Relaxed structures: Ba3Au2Zn2P4

Biaxial strain was applied to Ba3Au2Zn2P4 in the (0001) plane. Positive strain is tensile. Indices refer to the conventional cell of the ordered crystal (P-3m1). The atoms and the rest of the lattice relaxed, so that the only stress is the imposed one.

Ba3Au2Zn2P4 (P-3m1), relaxed in PBEsol (GPAW):
{"group": "P-3m1", "cell": {"a": 4.281, "c": 16.435}, "sites": [["Au", "2d", "1/3", "2/3", 0.1415], ["Ba", "1a", 0, 0, 0], ["Ba", "2c", 0, 0, 0.2822], ["P", "2d", "1/3", "2/3", 0.4061], ["P", "2d", "1/3", "2/3", 0.8597], ["Zn", "2d", "1/3", "2/3", 0.5555]]}

Ba3Au2Zn2P4 (P-3m1), relaxed in optPBE-vdW (VASP):
{"group": "P-3m1", "cell": {"a": 4.393, "c": 16.485}, "sites": [["Au", "2d", "1/3", "2/3", 0.1404], ["Ba", "1a", 0, 0, 0], ["Ba", "2c", 0, 0, 0.2802], ["P", "2d", "1/3", "2/3", 0.4042], ["P", "2d", "1/3", "2/3", 0.8605], ["Zn", "2d", "1/3", "2/3", 0.5558]]}

Ba3Au2Zn2P4 (P-3m1), -1% biaxial strain in the (0001) plane, relaxed in r2SCAN (VASP):
{"group": "P-3m1", "cell": {"a": 4.276, "c": 16.684}, "sites": [["Au", "2d", "1/3", "2/3", 0.1409], ["Ba", "1a", 0, 0, 0], ["Ba", "2c", 0, 0, 0.2816], ["P", "2d", "1/3", "2/3", 0.4066], ["P", "2d", "1/3", "2/3", 0.8598], ["Zn", "2d", "1/3", "2/3", 0.5545]]}

Ba3Au2Zn2P4 (P-3m1), -1% biaxial strain in the (0001) plane, relaxed in PBEsol (GPAW):
{"group": "P-3m1", "cell": {"a": 4.238, "c": 16.593}, "sites": [["Au", "2d", "1/3", "2/3", 0.1416], ["Ba", "1a", 0, 0, 0], ["Ba", "2c", 0, 0, 0.2831], ["P", "2d", "1/3", "2/3", 0.4067], ["P", "2d", "1/3", "2/3", 0.859], ["Zn", "2d", "1/3", "2/3", 0.5552]]}

Ba3Au2Zn2P4 (P-3m1), -1% biaxial strain in the (0001) plane, relaxed in optPBE-vdW (VASP):
{"group": "P-3m1", "cell": {"a": 4.349, "c": 16.609}, "sites": [["Au", "2d", "1/3", "2/3", 0.1405], ["Ba", "1a", 0, 0, 0], ["Ba", "2c", 0, 0, 0.2806], ["P", "2d", "1/3", "2/3", 0.4046], ["P", "2d", "1/3", "2/3", 0.8603], ["Zn", "2d", "1/3", "2/3", 0.5558]]}

Ba3Au2Zn2P4 (P-3m1), -2% biaxial strain in the (0001) plane, relaxed in r2SCAN (VASP):
{"group": "P-3m1", "cell": {"a": 4.233, "c": 16.823}, "sites": [["Au", "2d", "1/3", "2/3", 0.1411], ["Ba", "1a", 0, 0, 0], ["Ba", "2c", 0, 0, 0.2821], ["P", "2d", "1/3", "2/3", 0.407], ["P", "2d", "1/3", "2/3", 0.8593], ["Zn", "2d", "1/3", "2/3", 0.5544]]}

Ba3Au2Zn2P4 (P-3m1), -2% biaxial strain in the (0001) plane, relaxed in PBEsol (GPAW):
{"group": "P-3m1", "cell": {"a": 4.195, "c": 16.766}, "sites": [["Au", "2d", "1/3", "2/3", 0.1417], ["Ba", "1a", 0, 0, 0], ["Ba", "2c", 0, 0, 0.2841], ["P", "2d", "1/3", "2/3", 0.4074], ["P", "2d", "1/3", "2/3", 0.8583], ["Zn", "2d", "1/3", "2/3", 0.5549]]}

Ba3Au2Zn2P4 (P-3m1), -2% biaxial strain in the (0001) plane, relaxed in optPBE-vdW (VASP):
{"group": "P-3m1", "cell": {"a": 4.305, "c": 16.743}, "sites": [["Au", "2d", "1/3", "2/3", 0.1406], ["Ba", "1a", 0, 0, 0], ["Ba", "2c", 0, 0, 0.2812], ["P", "2d", "1/3", "2/3", 0.4051], ["P", "2d", "1/3", "2/3", 0.8599], ["Zn", "2d", "1/3", "2/3", 0.5556]]}

Ba3Au2Zn2P4 (P-3m1), -3% biaxial strain in the (0001) plane, relaxed in r2SCAN (VASP):
{"group": "P-3m1", "cell": {"a": 4.19, "c": 16.995}, "sites": [["Au", "2d", "1/3", "2/3", 0.1411], ["Ba", "1a", 0, 0, 0], ["Ba", "2c", 0, 0, 0.2829], ["P", "2d", "1/3", "2/3", 0.4076], ["P", "2d", "1/3", "2/3", 0.8585], ["Zn", "2d", "1/3", "2/3", 0.5543]]}

Ba3Au2Zn2P4 (P-3m1), -3% biaxial strain in the (0001) plane, relaxed in PBEsol (GPAW):
{"group": "P-3m1", "cell": {"a": 4.153, "c": 16.939}, "sites": [["Au", "2d", "1/3", "2/3", 0.1421], ["Ba", "1a", 0, 0, 0], ["Ba", "2c", 0, 0, 0.2851], ["P", "2d", "1/3", "2/3", 0.4079], ["P", "2d", "1/3", "2/3", 0.8577], ["Zn", "2d", "1/3", "2/3", 0.5545]]}

Ba3Au2Zn2P4 (P-3m1), -3% biaxial strain in the (0001) plane, relaxed in optPBE-vdW (VASP):
{"group": "P-3m1", "cell": {"a": 4.261, "c": 16.897}, "sites": [["Au", "2d", "1/3", "2/3", 0.1407], ["Ba", "1a", 0, 0, 0], ["Ba", "2c", 0, 0, 0.282], ["P", "2d", "1/3", "2/3", 0.4056], ["P", "2d", "1/3", "2/3", 0.8592], ["Zn", "2d", "1/3", "2/3", 0.5554]]}

Ba3Au2Zn2P4 (P-3m1), -3% biaxial strain in the (0001) plane, other dimensions held, relaxed in r2SCAN (VASP):
{"group": "P-3m1", "cell": {"a": 4.19, "c": 16.554}, "sites": [["Au", "2d", "1/3", "2/3", 0.1412], ["Ba", "1a", 0, 0, 0], ["Ba", "2c", 0, 0, 0.2821], ["P", "2d", "1/3", "2/3", 0.4065], ["P", "2d", "1/3", "2/3", 0.8594], ["Zn", "2d", "1/3", "2/3", 0.5551]]}

Ba3Au2Zn2P4 (P-3m1), -3% biaxial strain in the (0001) plane, other dimensions held, relaxed in PBEsol (GPAW):
{"group": "P-3m1", "cell": {"a": 4.153, "c": 16.435}, "sites": [["Au", "2d", "1/3", "2/3", 0.1418], ["Ba", "1a", 0, 0, 0], ["Ba", "2c", 0, 0, 0.284], ["P", "2d", "1/3", "2/3", 0.4066], ["P", "2d", "1/3", "2/3", 0.8585], ["Zn", "2d", "1/3", "2/3", 0.5556]]}

Ba3Au2Zn2P4 (P-3m1), -3% biaxial strain in the (0001) plane, other dimensions held, relaxed in optPBE-vdW (VASP):
{"group": "P-3m1", "cell": {"a": 4.261, "c": 16.481}, "sites": [["Au", "2d", "1/3", "2/3", 0.1408], ["Ba", "1a", 0, 0, 0], ["Ba", "2c", 0, 0, 0.2812], ["P", "2d", "1/3", "2/3", 0.4046], ["P", "2d", "1/3", "2/3", 0.86], ["Zn", "2d", "1/3", "2/3", 0.5562]]}
